Relaxed structures: IrNi3B2

The outermost plane of Ir on both faces of a (100) film of IrNi3B2 was replaced by Co, Rh or Pd. The film has 24 atoms in its cell. They relaxed, at the in-plane lattice that an earlier step gave it.

A (100) film of IrNi3B2, about 11 Å thick ({111} on the underlying cubic axes), relaxed in PBEsol:
24
Lattice="3.5055 0 0 0 6.0313 0 0 0 22.7343" pbc="T T F"
Ir 1.753 4.009 6.447
Ni 0 0.984 6.517
B 1.753 2.027 7.146
B 0 4.99 7.093
Ni 1.753 0.062 7.856
Ni 0 2.934 7.887
Ni 1.753 2.085 9.222
Ni 0 4.946 9.163
B 1.753 0.001 9.901
B 0 3.01 9.981
Ir 0 0.935 10.604
Ni 1.753 4.108 10.572
Ir 0 3.128 12.131
Ni 1.753 5.986 12.162
B 0 1.053 12.753
B 1.753 4.062 12.834
Ni 1.753 1.978 13.512
Ni 0 5.149 13.572
Ni 0 1.129 14.847
Ni 1.753 4.001 14.878
B 1.753 2.036 15.588
B 0 5.104 15.642
Ni 0 3.079 16.218
Ir 1.753 0.054 16.288

A (100) film of IrNi3B2, about 11 Å thick ({111} on the underlying cubic axes), relaxed in r2SCAN:
24
Lattice="3.5055 0 0 0 6.0313 0 0 0 22.7343" pbc="T T F"
Ir 1.753 4.006 6.411
Ni 0 0.988 6.482
B 1.753 2.028 7.12
B 0 4.988 7.063
Ni 1.753 0.061 7.828
Ni 0 2.937 7.866
Ni 0 4.947 9.148
Ni 1.753 2.081 9.203
B 1.753 0.004 9.884
B 0 3.008 9.975
Ir 0 0.933 10.601
Ni 1.753 4.109 10.563
Ir 0 3.13 12.133
Ni 1.753 5.985 12.171
B 0 1.055 12.76
B 1.753 4.059 12.851
Ni 1.753 1.982 13.531
Ni 0 5.147 13.587
Ni 0 1.126 14.868
Ni 1.753 4.002 14.907
B 1.753 2.035 15.614
B 0 5.106 15.671
Ir 1.753 0.057 16.323
Ni 0 3.075 16.252

A (100) film of IrNi3B2, about 11 Å thick ({111} on the underlying cubic axes), with Co for the outermost Ir, spin-polarized, relaxed in PBEsol:
24
Lattice="3.5055 0 0 0 6.0313 0 0 0 22.8436" pbc="T T F"
Ni 0 0.948 6.639
Co 1.753 4.02 6.7
B 1.753 1.987 7.224
B 0 4.995 7.241
Ni 1.753 0.014 7.935
Ni 0 2.962 7.878
Ni 0 4.92 9.247
Ni 1.753 2.099 9.254
B 0 2.997 10.023
B 1.753 6.03 9.977
Ir 0 0.941 10.65
Ni 1.753 4.095 10.637
Ir 0 3.122 12.194
Ni 1.753 5.999 12.206
B 0 1.066 12.821
B 1.753 4.065 12.867
Ni 1.753 1.964 13.59
Ni 0 5.174 13.597
Ni 1.753 4.049 14.908
Ni 0 1.101 14.965
B 1.753 2.076 15.62
B 0 5.099 15.603
Co 1.753 0.043 16.144
Ni 0 3.115 16.205

A (100) film of IrNi3B2, about 11 Å thick ({111} on the underlying cubic axes), with Co for the outermost Ir, spin-polarized, relaxed in r2SCAN (doubtful):
24
Lattice="3.5055 0 0 0 6.0313 0 0 0 22.8436" pbc="T T F"
Ni 0 0.943 6.597
Co 1.753 4.015 6.671
B 1.753 1.932 7.186
B 0 5.05 7.244
Ni 0 2.959 7.826
Ni 1.753 0.003 7.91
Ni 1.753 2.095 9.228
Ni 0 4.917 9.237
B 0 2.989 10.01
B 1.753 6.028 9.972
Ni 1.753 4.094 10.629
Ir 0 0.937 10.65
Ir 0 3.126 12.193
Ni 1.753 6.001 12.214
B 0 1.074 12.834
B 1.753 4.066 12.872
Ni 1.753 1.968 13.616
Ni 0 5.178 13.606
Ni 1.753 4.06 14.933
Ni 0 1.104 15.018
B 0 5.044 15.6
B 1.753 2.131 15.658
Co 1.753 0.048 16.172
Ni 0 3.12 16.246

A (100) film of IrNi3B2, about 11 Å thick ({111} on the underlying cubic axes), with Rh for the outermost Ir, relaxed in PBEsol:
24
Lattice="3.5055 0 0 0 6.0313 0 0 0 22.8436" pbc="T T F"
Rh 1.753 4.008 6.478
Ni 0 0.974 6.607
B 1.753 2.014 7.211
B 0 4.991 7.186
Ni 1.753 0.037 7.924
Ni 0 2.952 7.928
Ni 0 4.939 9.228
Ni 1.753 2.09 9.268
B 1.753 0 9.964
B 0 3.009 10.033
Ni 1.753 4.104 10.632
Ir 0 0.939 10.654
Ir 0 3.123 12.189
Ni 1.753 5.99 12.212
B 0 1.054 12.81
B 1.753 4.063 12.88
Ni 1.753 1.973 13.575
Ni 0 5.155 13.615
Ni 0 1.111 14.915
Ni 1.753 4.026 14.92
B 1.753 2.049 15.632
B 0 5.103 15.658
Ni 0 3.089 16.236
Rh 1.753 0.055 16.365

A (100) film of IrNi3B2, about 11 Å thick ({111} on the underlying cubic axes), with Rh for the outermost Ir, relaxed in r2SCAN:
24
Lattice="3.5055 0 0 0 6.0313 0 0 0 22.8436" pbc="T T F"
Rh 1.753 4.006 6.439
Ni 0 0.975 6.575
B 1.753 2.013 7.186
B 0 4.991 7.162
Ni 1.753 0.033 7.898
Ni 0 2.955 7.906
Ni 1.753 2.086 9.249
Ni 0 4.94 9.215
B 1.753 0.002 9.949
B 0 3.007 10.027
Ni 1.753 4.104 10.624
Ir 0 0.938 10.652
Ir 0 3.124 12.192
Ni 1.753 5.991 12.22
B 0 1.056 12.817
B 1.753 4.061 12.894
Ni 1.753 1.977 13.595
Ni 0 5.155 13.629
Ni 0 1.108 14.938
Ni 1.753 4.03 14.945
B 1.753 2.05 15.657
B 0 5.104 15.682
Ni 0 3.088 16.268
Rh 1.753 0.057 16.405

A (100) film of IrNi3B2, about 11 Å thick ({111} on the underlying cubic axes), with Pd for the outermost Ir, relaxed in PBEsol:
24
Lattice="3.5055 0 0 0 6.0313 0 0 0 22.8436" pbc="T T F"
Pd 1.753 4.012 6.417
Ni 0 0.958 6.621
B 1.753 1.949 7.222
B 0 5.03 7.246
Ni 1.753 0 7.931
Ni 0 2.967 7.886
Ni 1.753 2.084 9.249
Ni 0 4.93 9.249
B 0 2.999 10.018
B 1.753 6.028 9.985
Ni 1.753 4.092 10.63
Ir 0 0.942 10.658
Ir 0 3.121 12.186
Ni 1.753 6.002 12.214
B 0 1.064 12.825
B 1.753 4.067 12.859
Ni 1.753 1.979 13.595
Ni 0 5.164 13.595
Ni 1.753 4.063 14.913
Ni 0 1.096 14.957
B 1.753 2.114 15.622
B 0 5.064 15.597
Ni 0 3.105 16.222
Pd 1.753 0.051 16.427

A (100) film of IrNi3B2, about 11 Å thick ({111} on the underlying cubic axes), with Pd for the outermost Ir, relaxed in r2SCAN:
24
Lattice="3.5055 0 0 0 6.0313 0 0 0 22.8436" pbc="T T F"
Pd 1.753 4.008 6.37
Ni 0 0.957 6.589
B 1.753 1.942 7.198
B 0 5.034 7.227
Ni 0 2.969 7.86
Ni 1.753 6.025 7.904
Ni 1.753 2.08 9.23
Ni 0 4.93 9.232
B 0 2.997 10.01
B 1.753 6.029 9.97
Ni 1.753 4.092 10.62
Ir 0 0.94 10.656
Ir 0 3.123 12.188
Ni 1.753 6.002 12.223
B 0 1.066 12.833
B 1.753 4.065 12.873
Ni 1.753 1.983 13.614
Ni 0 5.165 13.611
Ni 1.753 4.07 14.94
Ni 0 1.094 14.983
B 1.753 2.121 15.645
B 0 5.061 15.617
Ni 0 3.106 16.255
Pd 1.753 0.055 16.473
